Relaxed structures from a DFT study of SiGe (F-43m) with N on 3.12% of the Ge sites (7.3×10²⁰ cm⁻³); ordered alloy, periodic array of neutral dopants, at the undoped r2SCAN lattice

They can include metastable forms, forms that only their symmetry keeps from distorting, and reference structures, such as a clean host or a free molecule. Many lattices were held, and may come from another functional.

A doped cell (31 Ge, 1 N and 32 Si atoms), relaxed in r2SCAN on the undoped crystal's lattice:
64
Lattice="11.0936 0 0 0 11.0936 0 0 0 11.0936" pbc="T T T"
N 0 0 0
Ge 5.547 0 0
Ge 8.392 2.702 0.005
Ge 0 5.547 0
Ge 5.547 5.547 0
Ge 2.702 8.392 0.005
Si 1.182 1.182 1.182
Si 9.911 9.911 1.182
Si 6.937 1.387 1.387
Si 4.126 4.126 1.384
Si 9.706 4.156 1.387
Si 1.387 6.937 1.387
Si 6.967 6.967 1.384
Si 4.156 9.706 1.387
Ge 8.392 0.005 2.702
Ge 11.088 2.702 2.702
Ge 0.005 8.392 2.702
Ge 2.702 11.088 2.702
Ge 5.543 2.771 2.771
Ge 2.771 5.543 2.771
Ge 8.322 5.55 2.771
Ge 5.55 8.322 2.771
Si 4.126 1.384 4.126
Si 1.384 4.126 4.126
Si 9.71 6.967 4.126
Si 6.967 9.71 4.126
Si 9.706 1.387 4.156
Si 6.932 4.161 4.161
Si 4.161 6.932 4.161
Si 1.387 9.706 4.156
Ge 0 0 5.547
Ge 5.547 0 5.547
Ge 2.771 2.771 5.543
Ge 0 5.547 5.547
Ge 5.547 5.547 5.547
Ge 8.322 8.322 5.543
Ge 8.322 2.771 5.55
Ge 2.771 8.322 5.55
Si 1.387 1.387 6.937
Si 4.161 4.161 6.932
Si 6.932 6.932 6.932
Si 9.706 9.706 6.937
Si 6.967 1.384 6.967
Si 9.71 4.126 6.967
Si 1.384 6.967 6.967
Si 4.126 9.71 6.967
Ge 5.55 2.771 8.322
Ge 8.322 5.543 8.322
Ge 2.771 5.55 8.322
Ge 5.543 8.322 8.322
Ge 2.702 0.005 8.392
Ge 0.005 2.702 8.392
Ge 11.088 8.392 8.392
Ge 8.392 11.088 8.392
Si 4.156 1.387 9.706
Si 6.967 4.126 9.71
Si 1.387 4.156 9.706
Si 9.706 6.937 9.706
Si 4.126 6.967 9.71
Si 6.937 9.706 9.706
Si 9.911 1.182 9.911
Si 1.182 9.911 9.911
Ge 2.702 2.702 11.088
Ge 8.392 8.392 11.088

A doped cell (31 Ge, 1 N and 32 Si atoms, net moment 1 μB), relaxed in r2SCAN on the undoped crystal's lattice:
64
Lattice="11.0936 0 0 0 11.0936 0 0 0 11.0936" pbc="T T T"
Ge 8.424 2.642 0.005
Ge 2.809 2.808 0.021
Ge 2.643 8.423 0.004
Si 9.861 9.859 1.018
Si 6.93 1.384 1.385
Si 9.72 4.137 1.381
Si 4.194 4.194 1.408
Si 1.384 6.93 1.385
Si 6.956 6.956 1.383
Si 4.137 9.72 1.381
Si 1.479 1.479 1.481
Ge 8.424 0.005 2.643
Ge 0.004 8.423 2.644
Ge 2.809 0.021 2.808
Ge 0.021 2.808 2.809
Ge 5.566 2.782 2.782
Ge 8.33 5.544 2.755
Ge 2.782 5.566 2.782
Ge 5.544 8.33 2.755
Si 9.72 1.381 4.137
Si 9.718 6.977 4.096
Si 1.381 9.721 4.137
Si 6.978 9.719 4.096
Si 4.194 1.408 4.194
Si 1.408 4.194 4.194
Si 6.954 4.168 4.168
Si 4.168 6.954 4.168
Ge 8.331 2.755 5.543
Ge 5.543 5.543 5.543
Ge 2.755 8.331 5.543
Ge 8.305 8.305 5.508
Ge 11.088 11.088 5.542
Ge 2.782 2.782 5.566
Ge 11.087 5.567 5.567
Ge 5.567 11.087 5.568
Si 1.384 1.384 6.93
Si 6.924 6.923 6.924
Si 9.682 9.682 6.902
Si 6.957 1.384 6.957
Si 9.719 4.095 6.978
Si 4.168 4.168 6.954
Si 1.383 6.957 6.956
Si 4.095 9.718 6.978
Ge 5.544 2.755 8.329
Ge 2.755 5.544 8.33
Ge 8.306 5.508 8.305
Ge 5.508 8.305 8.304
Ge 11.054 8.329 8.329
Ge 8.329 11.054 8.329
Ge 2.642 0.005 8.424
Ge 0.005 2.642 8.424
Si 4.138 1.381 9.72
Si 1.382 4.137 9.72
Si 6.978 4.095 9.717
Si 9.681 6.902 9.682
Si 4.096 6.978 9.718
Si 6.901 9.681 9.682
Si 9.86 1.016 9.861
Si 1.017 9.859 9.86
N 10.733 10.731 10.733
Ge 11.087 5.542 11.087
Ge 5.567 5.566 11.087
Ge 8.329 8.329 11.055
Ge 5.542 11.088 11.088
